Relaxed structures: Pd2NiTe4

In Pd2NiTe4, one Pd atom in 8 was replaced by Mn, Fe or In. All runs used one cell of 28 atoms, in which the atoms and the lattice relaxed.

Pd2NiTe4 (C2/m), relaxed in PBEsol:
{"group": "C2/m", "cell": {"a": 12.655, "b": 4.092, "c": 6.928, "beta": 123.14}, "sites": [["Ni", "2a", 0, 0, 0], ["Pd", "4i", 0.2412, 0.5, 0.729], ["Te", "4i", 0.1103, 0, 0.4481], ["Te", "4i", 0.1242, 0.5, 0.9659]]}

Mn substituting for Pd in Pd2NiTe4 (C2/m), 1 in 8, spin-polarized, relaxed in r2SCAN:
28
Lattice="3.7854 4.1094 -5.8566 3.7854 -4.1094 -5.8566 -9.1997 -4.1094 -5.948" pbc="T T T"
Pd -1.364 -2.063 -13.2
Te -3.154 -4.109 -13.139
Te 3.374 -2.068 -13.075
Ni 1.087 -2.061 -11.759
Ni -5.409 -4.109 -11.746
Te 5.222 0 -10.493
Mn -2.984 -4.109 -10.388
Te -1.187 -2.03 -10.429
Pd -2.984 0 -10.353
Pd 3.509 -2.061 -10.308
Te -4.883 -6.185 -10.126
Te 1.645 -4.109 -10.096
Te -4.883 -2.034 -10.126
Te 1.696 0 -10.075
Te -3.285 -4.109 -7.551
Te -3.264 0 -7.557
Te 3.24 -2.058 -7.518
Te 3.24 2.058 -7.518
Te -6.91 -4.109 -7.259
Pd 1.346 -4.109 -7.337
Pd -5.149 -2.046 -7.343
Pd 1.376 0 -7.304
Te -0.411 -2.042 -7.218
Ni -2.699 -2.048 -5.902
Te -4.972 -2.079 -4.573
Pd -0.276 -2.049 -4.451
Te 1.487 0 -4.538
Ni -0.002 0 -0.018

Mn substituting for Pd in Pd2NiTe4 (C2/m), 1 in 8, spin-polarized, relaxed in PBEsol:
28
Lattice="3.7534 4.0778 -5.8022 3.7534 -4.0778 -5.8022 -8.9451 -4.0778 -5.7783" pbc="T T T"
Pd -1.2 -2.044 -13
Te 3.415 -2.045 -12.912
Te -2.945 -4.078 -12.841
Ni 1.156 -2.058 -11.598
Ni -5.2 -4.078 -11.53
Te -1.12 -2.082 -10.251
Te 5.249 0 -10.334
Mn -2.877 -4.078 -10.207
Pd 3.516 -2.025 -10.172
Pd -2.825 0 -10.161
Te 1.682 0 -9.965
Te -4.656 -6.094 -9.928
Te 1.686 -4.078 -9.946
Te -4.656 -2.061 -9.928
Te -3.111 -4.078 -7.485
Te 3.242 -2.039 -7.443
Te -3.098 0 -7.425
Te 3.242 2.039 -7.443
Pd 1.395 -4.078 -7.23
Pd -4.953 -2.034 -7.198
Pd 1.404 0 -7.229
Te -6.689 -4.078 -7.108
Te -0.339 -2.033 -7.11
Ni -8.916 -4.078 -5.799
Ni -2.598 -2.02 -5.796
Te 1.475 0 -4.476
Pd -0.238 -2.053 -4.37
Te -4.873 -1.996 -4.449

Fe substituting for Pd in Pd2NiTe4 (C2/m), 1 in 8, relaxed in r2SCAN:
28
Lattice="3.7905 4.0743 -5.8264 3.7905 -4.0743 -5.8264 -9.1624 -4.0743 -5.8863" pbc="T T T"
Pd -1.304 -2.017 -13.109
Te 3.38 -2.031 -13.015
Te -3.026 -4.074 -12.812
Ni 1.097 -2.087 -11.695
Te 5.327 0 -10.381
Fe -2.967 -4.074 -10.285
Te -1.286 -2.144 -10.346
Pd 3.529 -1.995 -10.261
Pd -2.959 0 -10.268
Te 1.643 0 -10.06
Te -4.76 -6.025 -10.048
Te 1.661 -4.074 -10.02
Te -4.76 -2.123 -10.048
Te -3.215 -4.074 -7.616
Te 3.255 -2.022 -7.475
Te -3.241 0 -7.511
Te 3.255 2.022 -7.475
Pd 1.379 -4.074 -7.257
Pd -5.094 -2.058 -7.283
Pd 1.349 0 -7.305
Te -6.866 -4.074 -7.19
Te -0.41 -2.043 -7.189
Ni -9.112 -4.074 -5.915
Ni -2.693 -1.987 -5.868
Ni 3.761 0 -5.793
Te -5.076 -1.93 -4.519
Te 1.464 0 -4.541
Pd -0.261 -2.08 -4.435

Fe substituting for Pd in Pd2NiTe4 (C2/m), 1 in 8, relaxed in PBEsol:
28
Lattice="3.7619 4.0541 -5.7849 3.7619 -4.0541 -5.7849 -8.9232 -4.0541 -5.7339" pbc="T T T"
Pd -1.161 -2.013 -12.952
Te 3.423 -2.018 -12.877
Te -2.872 -4.054 -12.657
Ni 1.166 -2.064 -11.548
Te 5.324 0 -10.255
Te -1.167 -2.151 -10.2
Fe -2.84 -4.054 -10.138
Pd 3.536 -1.981 -10.143
Pd -2.792 0 -10.104
Te -4.575 -5.997 -9.885
Te 1.699 -4.054 -9.897
Te -4.575 -2.111 -9.885
Te 1.662 0 -9.948
Te -3.066 -4.054 -7.515
Te 3.255 -2.016 -7.415
Te -3.092 0 -7.397
Te 3.255 2.016 -7.415
Pd 1.419 -4.054 -7.173
Pd -4.923 -2.041 -7.167
Pd 1.386 0 -7.231
Te -6.658 -4.054 -7.055
Te -0.339 -2.036 -7.092
Ni -2.596 -1.99 -5.763
Ni 3.731 0 -5.754
Ni -8.867 -4.054 -5.748
Te 1.47 0 -4.479
Pd -0.226 -2.073 -4.358
Te -4.929 -1.903 -4.416

In substituting for Pd in Pd2NiTe4 (C2/m), 1 in 8, relaxed in r2SCAN:
28
Lattice="3.7955 4.1562 -5.9146 3.7955 -4.1562 -5.9146 -9.1566 -4.1562 -5.9594" pbc="T T T"
Te -3.137 -4.156 -13.324
Pd -1.33 -2.085 -13.312
Te 3.421 -2.118 -13.175
Ni 1.14 -2.137 -11.872
Ni -5.275 -4.156 -11.713
Te 5.194 0 -10.655
Te -1.085 -1.925 -10.514
In -2.845 -4.156 -10.364
Pd 3.534 -2.107 -10.393
Pd -3.002 0 -10.441
Te -4.958 -6.352 -10.184
Te 1.678 -4.156 -10.19
Te -4.958 -1.96 -10.184
Te 1.796 0 -10.1
Te 3.268 -2.085 -7.597
Te -3.255 0 -7.61
Te 3.268 2.085 -7.597
Te -3.27 -4.156 -7.465
Pd 1.347 -4.156 -7.441
Pd -5.125 -2.072 -7.397
Te -6.881 -4.156 -7.308
Te -0.374 -2.038 -7.26
Pd 1.447 0 -7.337
Ni -2.656 -2.019 -5.957
Te -4.88 -2.231 -4.6
Te 1.524 0 -4.579
Pd -0.261 -2.05 -4.479
Ni -0.036 0 -0.078

In substituting for Pd in Pd2NiTe4 (C2/m), 1 in 8, relaxed in PBEsol:
28
Lattice="3.7747 4.1367 -5.8808 3.7747 -4.1367 -5.8808 -8.9043 -4.1367 -5.7958" pbc="T T T"
Te -2.943 -4.137 -13.176
Pd -1.165 -2.078 -13.143
Te 3.484 -2.109 -13.056
Ni 1.233 -2.108 -11.739
Ni -5.019 -4.137 -11.527
Te 5.191 0 -10.564
Te -0.95 -1.897 -10.363
Pd 3.556 -2.103 -10.289
Pd -2.848 0 -10.267
In -2.667 -4.137 -10.206
Te 1.725 -4.137 -10.084
Te -4.775 -6.323 -10.007
Te -4.775 -1.951 -10.007
Te 1.838 0 -9.995
Te 3.283 -2.074 -7.543
Te -3.098 0 -7.491
Te 3.283 2.074 -7.543
Pd 1.39 -4.137 -7.383
Te -3.12 -4.137 -7.334
Pd -4.939 -2.058 -7.262
Pd 1.5 0 -7.264
Te -6.662 -4.137 -7.157
Te -0.291 -2.028 -7.175
Ni 3.738 -4.137 -5.961
Ni -2.542 -2.029 -5.858
Te -4.724 -2.24 -4.482
Te 1.542 0 -4.522
Pd -0.218 -2.034 -4.408
